ZrSnS4 (P21)

The starting structure is that of ZrO2 (P2_1/c), with O replaced by S and half of the Zr replaced by Sn in one ordered arrangement.

r2SCAN: meta-GGA DFT (our DFT code), gave the structure
G0W0@r2SCAN: many-body GW (VASP), at the r2SCAN geometry
PBEsol: plane-wave DFT (our DFT code), relaxed for itself

Computing times, on virtual CPUs of a shared AMD EPYC server
Method | k-points | One run
r2SCAN (our DFT code) | 4×4×4 | 67 s on 1 CPU
r2SCAN (VASP) | 4×4×4 | not given
PBEsol (our DFT code) | 4×4×4 | 44 s on 1 CPU
mBEEF (VASP) | 4×4×4 | not given
r2SCAN+D3(BJ)-ATM (our DFT code) | 4×4×4 | 55 s on 1 CPU
HSE06 (our DFT code) | 4×4×4 | 1.9 min on 2 CPUs
HSE12 (our DFT code) | 3×3×2 | 79 s on 1 CPU
G0W0@r2SCAN (VASP) | 4×4×4 | not given
One run is the wall time to compute the 12-atom cell from scratch, at fixed geometry with those k-points, plus any analysis of its bands, orbitals and charges, which differs between methods.

The G0W0@r2SCAN gap is rough, as its basis and k-mesh aren't fully converged. The formation energy's elemental references include the S8 molecule.

Property | Method and value
Band gap (eV) | r2SCAN gives 1.07, G0W0@r2SCAN gives 1.53, PBEsol gives 0.76
Formation energy (eV/atom) | r2SCAN gives −1.023, PBEsol gives −0.903
Volume per atom (Å³) | r2SCAN gives 21.98, PBEsol gives 21.44
Bulk modulus (GPa) | PBEsol gives 78
Harmonic-mean electron mass (m_e) | PBEsol gives 0.851
Harmonic-mean hole mass (m_e) | PBEsol gives 1.17

In r2SCAN the gap is indirect; the valence edge is mainly S p; the conduction edge is mainly Zr d and S p.

At 0 K, PBEsol finds no imaginary vibration at the zone centre.

data_ZrSnS4
_symmetry_space_group_name_H-M 'P21'
_symmetry_Int_Tables_number 4
_cell_length_a 6.356
_cell_length_b 6.098
_cell_length_c 6.871
_cell_angle_alpha 90
_cell_angle_beta 97.85
_cell_angle_gamma 90
loop_
_atom_site_label
_atom_site_fract_x
_atom_site_fract_y
_atom_site_fract_z
S1 0.0825 0.2253 0.6525
S2 0.0377 0.292 0.1396
S3 0.4144 0.7179 0.1622
S4 0.5382 0.2323 0.3123
Zr1 0.7193 0.5514 0.0282
Sn1 0.2485 0.4811 0.433

Zr has 7 S at 2.47 to 3.09 Å; Sn has 6 S at 2.50 to 2.68 Å.